Computed properties of Mg2HgZnSe4 (Cm)

The starting structure is that of ZnSe (P6_3mc), with 1/2 of the Zn replaced by Mg and 1/4 of the Zn replaced by Hg in one ordered arrangement.

The geometry is from PBEsol (VASP, 450 eV cutoff) under symmetry constraints. Single-point runs followed with the hybrid HSE06@PBE (GPAW). Values from the machine-learned potential SevenNet-l3i5+D3(BJ) follow a separate relaxation.

Computing times, on virtual CPUs of a shared server
Method | k-points | One run
PBEsol (VASP) | 6×4×6 | not given
HSE06@PBE (GPAW) | 3×2×3 | 3.2 min on 2 CPUs
SevenNet-l3i5+D3(BJ) | n/a | under 1 s on 1 CPU
One run is the wall time to compute the 8-atom cell from scratch, at fixed geometry with those k-points, plus any analysis of its bands, orbitals and charges, which differs between methods.

Spin-orbit coupling is left out of the properties listed below, though the crystal holds Hg.

Monoclinic, Cm (No. 8), with a = 15.441 Å, b = 4.184 Å, c = 7.217 Å, β = 117.5°
Mg 2a (0.0000, 0, 0.667), 2a (0.7540, 0, 0.084)
Zn 2a (0.4979, 0, 0.165)
Se 2a (0.1865, 0, 0.865), 2a (0.9427, 0, 0.268), 2a (0.6774, 0, 0.334), 2a (0.4423, 0, 0.786)
Hg 2a (0.2492, 0, 0.581)

Mg has 4 Se at 2.54 to 2.60 Å; Zn has 4 Se at 2.46 to 2.50 Å; Hg has 4 Se at 2.64 to 2.65 Å.

Property | Method and value
Band gap (eV) | PBEsol gives 0.93, HSE06@PBE gives 1.92
Formation energy (eV/atom) | PBEsol gives −0.804, SevenNet-l3i5+D3(BJ) gives −0.793
Volume per atom (Å³) | PBEsol gives 25.85, SevenNet-l3i5+D3(BJ) gives 26.00
Bulk modulus (GPa) | PBEsol gives 52, SevenNet-l3i5+D3(BJ) gives 50
Harmonic-mean electron mass (m_e) | PBEsol gives 0.105
Harmonic-mean hole mass (m_e) | PBEsol gives 0.36
Shear modulus (GPa) | PBEsol gives 16, SevenNet-l3i5+D3(BJ) gives 14

In PBEsol the gap is direct; the valence edge is mainly Se p.

At 0 K, PBEsol finds no imaginary vibration at the zone centre.